Relaxed structures: AuPbO2

A uniaxial stress strained AuPbO2 along [0001]. Positive strain is tensile. Indices refer to the conventional cell of the ordered crystal (P63/mmc). The atoms and the rest of the lattice relaxed, so that the only stress is the imposed one.

AuPbO2 (P63/mmc), -1.6% uniaxial strain along [0001], relaxed in PBE (Quantum ESPRESSO):
{"group": "P6_3/mmc", "cell": {"a": 3.79, "c": 12.24}, "sites": [["Au", "2c", "1/3", "2/3", 0.25], ["O", "4f", "1/3", "2/3", 0.0876], ["Pb", "2a", 0, 0, 0]]}

AuPbO2 (P63/mmc), -0.8% uniaxial strain along [0001], relaxed in PBE (Quantum ESPRESSO):
{"group": "P6_3/mmc", "cell": {"a": 3.774, "c": 12.339}, "sites": [["Au", "2c", "1/3", "2/3", 0.25], ["O", "4f", "1/3", "2/3", 0.0885], ["Pb", "2a", 0, 0, 0]]}

AuPbO2 (P63/mmc), +0.8% uniaxial strain along [0001], relaxed in PBE (Quantum ESPRESSO):
{"group": "P6_3/mmc", "cell": {"a": 3.741, "c": 12.538}, "sites": [["Au", "2c", "1/3", "2/3", 0.25], ["O", "4f", "1/3", "2/3", 0.0904], ["Pb", "2a", 0, 0, 0]]}

AuPbO2 (P63/mmc), +1.6% uniaxial strain along [0001], relaxed in PBE (Quantum ESPRESSO):
{"group": "P6_3/mmc", "cell": {"a": 3.725, "c": 12.638}, "sites": [["Au", "2c", "1/3", "2/3", 0.25], ["O", "4f", "1/3", "2/3", 0.0913], ["Pb", "2a", 0, 0, 0]]}

AuPbO2 (P63/mmc), +1.6% uniaxial strain along [0001], other dimensions held, relaxed in PBE (Quantum ESPRESSO):
{"group": "P6_3/mmc", "cell": {"a": 3.758, "c": 12.638}, "sites": [["Au", "2c", "1/3", "2/3", 0.25], ["O", "4f", "1/3", "2/3", 0.0913], ["Pb", "2a", 0, 0, 0]]}
